Trigonal Ti2RhC from first principles

The starting structure is a calculated one from the Alexandria database (agm001927557).

How was it computed?
Our DFT code relaxed the cell in r2SCAN, with our DFT code's soft PAW datasets, plane waves to 500 eV, Gaussian smearing of 0.1 eV. That geometry also served for the hybrid HSE06 (our DFT code). A copy was also relaxed with PBEsol (our DFT code) and the machine-learned potential SevenNet-0.

Computing times, on virtual CPUs of a shared AMD EPYC server
Method | k-points | One run
r2SCAN (our DFT code) | 15×15×15 | 59 s on 1 CPU
r2SCAN (VASP) | 15×15×15 | not given
PBEsol (our DFT code) | 15×15×15 | 38 s on 1 CPU
r2SCAN+SOC (our DFT code) | 15×15×15 | 62 s on 2 CPUs
SCAN+rVV10 (VASP) | 15×15×15 | not given
HSE06 (our DFT code) | 14×14×14 | 31 s on 12 CPUs
HSE12 (our DFT code) | 14×14×14 | 34 s on 12 CPUs
SevenNet-0 | n/a | under 1 s on 1 CPU
PBEsol+DMFT (w2dynamics) | 14×14×14 | not given
One run is the wall time to compute the 4-atom cell from scratch, at fixed geometry with those k-points, plus any analysis of its bands, orbitals and charges, which differs between methods. DMFT's k-points and times are for primitive cells, which can have fewer atoms, and one run covers its bands and all the iterations of its loop.

The formation energy's elemental references include diamond-cubic C. HSE06 tends to make a metal's bands too wide and its moments too large, so a GGA is often nearer to measurement. The density of states is a broadened average over interpolated bands, and can be 20% or more from the value at the Fermi level itself.

What does the calculation predict?
Property | r2SCAN | HSE06 | PBEsol | SevenNet-0
Formation energy (eV/atom) | −0.841 | n/a | −0.766 | −0.807
Volume per atom (Å³) | 12.67 | n/a | 12.40 | 13.21
Bulk modulus (GPa) | n/a | n/a | 211 | 176
Density of states at E_F (states/eV per atom) | 0.61 | 0.47 | 0.64 | n/a
Shear modulus (GPa) | n/a | n/a | 97 | 64
Debye temperature from elasticity (K) | n/a | n/a | 532 | 438
Highest phonon at Γ (cm⁻¹) | n/a | n/a | 635 | 566

It has no band gap in r2SCAN, and the states at the Fermi level are mainly Ti d and Rh d. It has none in HSE06 or HSE12 either. Dynamical mean-field theory (PBEsol+DMFT in w2dynamics; U = 4.5 eV and J = 0.67 eV on Rh d; U = 3.7 eV and J = 0.57 eV on Ti d) describes the paramagnet at 600 K. Such results depend on U and J. The paramagnet is a Fermi liquid. It has a mass enhancement of 1.1 and no large unscreened d moment.

What is known of its stability?
At 0 K, PBEsol finds no imaginary vibration at the zone centre, though SevenNet-0 finds a vibration that is very soft or unstable.

Where are the atoms?
The crystal is trigonal (R-3m). Its primitive cell in JSON:
{"lattice_angstrom": [[1.4955, -2.5903, 0.0], [1.4955, 2.5903, 0.0], [-1.4955, 0.8634, 6.5417]], "species": ["C", "Ti", "Ti", "Rh"], "fractional": [[0.0, 0.5, 0.5], [0.4567, 0.2284, 0.6851], [0.5433, 0.7716, 0.3149], [0.0, 0.0, 0.0]]}